Relaxed structures: CuGaSe2

Films of CuGaSe2 with (110) faces were cut to different thicknesses. Each has the bulk's composition, and bare surfaces. The in-plane lattice was held at the bulk's, and all atoms relaxed.

The (110) surface of CuGaSe2 (I-42d), 3.9 Å film, relaxed in r2SCAN (VASP):
8
Lattice="6.8222 0.0144 0 -2.2226 6.45 0 0 0 15.0316" pbc="T T F"
Se 2.115 1.119 6.094
Se 4.45 4.053 6.599
Ga -1.751 6.278 7.147
Cu 2.124 3.088 7.333
Cu 1.012 6.313 7.699
Ga -0.64 3.053 7.884
Se 5.561 0.828 8.433
Se 1.004 4.344 8.937
